Relaxed structures: MgMnOS

A uniaxial stress strained MgMnOS along [100]. Positive strain is tensile. Indices refer to the conventional cell of the ordered crystal (Cm). The atoms and the rest of the lattice relaxed, so that the only stress is the imposed one.

MgMnOS (Cm), +1.2% uniaxial strain along [100], spin-polarized, relaxed in PBE (VASP):
{"group": "Pm", "cell": {"a": 6.143, "b": 3.241, "c": 6.211, "beta": 114.45}, "sites": [["Mg", "1a", 0.47, 0, 0.4428], ["Mg", "1b", 0.9699, 0.5, 0.4427], ["Mn", "1a", 0.0499, 0, 0.006], ["Mn", "1b", 0.5498, 0.5, 0.006], ["O", "1a", 0.7214, 0, 0.2856], ["O", "1b", 0.2215, 0.5, 0.2856], ["S", "1a", 0.2587, 0, 0.7655], ["S", "1b", 0.7588, 0.5, 0.7657]]}

MgMnOS (Cm), +2.4% uniaxial strain along [100], spin-polarized, relaxed in PBE (VASP):
{"group": "Cm", "cell": {"a": 6.217, "b": 3.234, "c": 6.219, "beta": 115.02}, "sites": [["Mg", "2a", 0.471, 0, 0.442], ["Mn", "2a", 0.0503, 0, 0.0054], ["O", "2a", 0.2216, 0.5, 0.2858], ["S", "2a", 0.2571, 0, 0.7668]]}

MgMnOS (Cm), +3.6% uniaxial strain along [100], spin-polarized, relaxed in PBE (VASP):
{"group": "Cm", "cell": {"a": 6.29, "b": 3.228, "c": 6.232, "beta": 115.66}, "sites": [["Mg", "2a", 0.4726, 0, 0.4408], ["Mn", "2a", 0.0503, 0, 0.0047], ["O", "2a", 0.2222, 0.5, 0.2862], ["S", "2a", 0.2549, 0, 0.7684]]}

MgMnOS (Cm), +3.6% uniaxial strain along [100], other dimensions held, spin-polarized, relaxed in PBE (VASP):
{"group": "Cm", "cell": {"a": 6.292, "b": 3.248, "c": 6.245, "beta": 114.7}, "sites": [["Mg", "2a", 0.0298, 0.5, 0.5589], ["Mn", "2a", 0.4498, 0.5, 0.9951], ["O", "2a", 0.2783, 0, 0.714], ["S", "2a", 0.2421, 0.5, 0.232]]}
